Relaxed structures: SrCuO2

Biaxial strain was applied to SrCuO2 in the (001) plane. Positive strain is tensile. The atoms and the rest of the lattice relaxed, so that the only stress is the imposed one.

SrCuO2 (Cmcm), -0.5% biaxial strain in the (001) plane, relaxed in PBE (Quantum ESPRESSO) (doubtful):
{"group": "Cmcm", "cell": {"a": 3.631, "b": 16.114, "c": 4.002}, "sites": [["Cu", "4c", 0, 0.0617, 0.25], ["O", "4c", 0, 0.0562, 0.75], ["O", "4c", 0, 0.1796, 0.25], ["Sr", "4c", 0, 0.3326, 0.25]]}

SrCuO2 (Cmcm), -1% biaxial strain in the (001) plane, relaxed in PBE (Quantum ESPRESSO) (doubtful):
{"group": "Cmcm", "cell": {"a": 3.613, "b": 16.033, "c": 4.015}, "sites": [["Cu", "4c", 0, 0.0617, 0.25], ["O", "4c", 0, 0.0563, 0.75], ["O", "4c", 0, 0.1797, 0.25], ["Sr", "4c", 0, 0.3326, 0.25]]}

SrCuO2 (Cmcm), -1.5% biaxial strain in the (001) plane, relaxed in PBE (Quantum ESPRESSO) (doubtful):
{"group": "Cmcm", "cell": {"a": 3.595, "b": 15.952, "c": 4.028}, "sites": [["Cu", "4c", 0, 0.0617, 0.25], ["O", "4c", 0, 0.0565, 0.75], ["O", "4c", 0, 0.1798, 0.25], ["Sr", "4c", 0, 0.3326, 0.25]]}

SrCuO2 (Cmcm), -1.5% biaxial strain in the (001) plane, other dimensions held, relaxed in PBE (Quantum ESPRESSO) (doubtful):
{"group": "Cmcm", "cell": {"a": 3.595, "b": 15.952, "c": 3.993}, "sites": [["Cu", "4c", 0, 0.0618, 0.25], ["O", "4c", 0, 0.0565, 0.75], ["O", "4c", 0, 0.1801, 0.25], ["Sr", "4c", 0, 0.3325, 0.25]]}
